Relaxed structures: LaErO3

Films of LaErO3 with (11-20) faces were cut to different thicknesses. Each has the bulk's composition, and bare surfaces. The in-plane lattice was held at the bulk's, and all atoms relaxed.

The (11-20) surface of LaErO3 (P3m1), 3.8 Å film, spin-polarized, relaxed in PBE:
10
Lattice="6.0072 0 0 0 6.604 0 0 0 14.9064" pbc="T T F"
O 2.157 5.436 6.199
La 4.44 5.417 6.453
O 3.727 3.233 6.692
O 0.175 1.372 6.933
Er 1.515 3.253 7.008
Er 1.515 6.555 7.898
O 0.175 4.674 7.973
O 3.727 6.535 8.215
La 4.44 2.116 8.453
O 2.157 2.134 8.707
